Relaxed structures: HfO2

Films of HfO2 with (010) faces were cut to different thicknesses. Each has the bulk's composition, and bare surfaces. The in-plane lattice was held at the bulk's, and all atoms relaxed.

HfO2 (P21212), relaxed in PBEsol (Quantum ESPRESSO):
{"group": "P2_12_12", "cell": {"a": 5.118, "b": 5.142, "c": 4.895}, "sites": [["Hf", "4c", 0.2203, 0.7807, 0.2719], ["O", "2a", 0, 0, 0.5774], ["O", "2b", 0, 0.5, 0.4973], ["O", "4c", 0.1776, 0.172, 0.1065]]}

The (010) surface of HfO2 (P21212), 5.1 Å film, relaxed in PBEsol (Quantum ESPRESSO):
12
Lattice="4.8946 0 0 0 5.1177 0 0 0 17.8102" pbc="T T F"
O 4.675 0.815 6.714
O 2.666 2.6 6.714
Hf 3.674 4.264 6.769
O 4.812 3.445 8.127
O 2.532 5.082 8.125
Hf 3.669 1.706 8.211
Hf 1.225 4.265 9.599
O 0.082 0.886 9.683
O 2.363 2.523 9.685
Hf 1.22 1.705 11.041
O 2.228 0.041 11.096
O 0.22 3.374 11.096

The (010) surface of HfO2 (P21212), 7.7 Å film, relaxed in PBEsol (Quantum ESPRESSO):
18
Lattice="4.8946 0 0 0 5.1177 0 0 0 20.3738" pbc="T T F"
O 4.313 0.72 6.704
Hf 3.477 4.076 6.746
O 2.22 2.708 7.54
O 2.197 0.046 7.726
O 4.543 3.391 8.186
Hf 3.547 1.409 8.573
Hf 1.387 3.925 9.133
O 0.446 1.067 9.433
O 2.839 0 10.187
O 2.638 2.559 10.187
O 0.446 4.051 10.941
Hf 1.387 1.193 11.241
Hf 3.547 3.709 11.801
O 4.543 1.727 12.188
O 2.197 5.072 12.648
O 2.22 2.41 12.834
Hf 3.477 1.042 13.627
O 4.313 4.398 13.67

The (010) surface of HfO2 (P21212), 10.3 Å film, relaxed in PBEsol (Quantum ESPRESSO):
24
Lattice="4.8946 0 0 0 5.1177 0 0 0 22.9374" pbc="T T F"
O 4.154 0.849 6.545
Hf 3.5 4.154 6.736
O 2.431 2.591 7.594
O 2.05 5.025 7.641
O 4.441 4.18 8.423
Hf 3.523 1.212 8.643
Hf 1.388 3.632 9.072
O 0.488 1.611 9.312
O 2.526 0.004 10.16
O 2.838 2.554 10.188
O 0.514 3.48 11.027
Hf 1.318 1.415 11.289
Hf 3.576 3.974 11.649
O 4.381 0.921 11.91
O 2.056 5.113 12.749
O 2.369 2.563 12.777
O 4.407 4.17 13.625
Hf 3.507 1.073 13.866
Hf 1.371 3.77 14.294
O 0.453 1.621 14.515
O 2.464 0.032 15.343
O 2.845 2.467 15.296
Hf 1.394 1.595 16.201
O 0.74 3.408 16.393
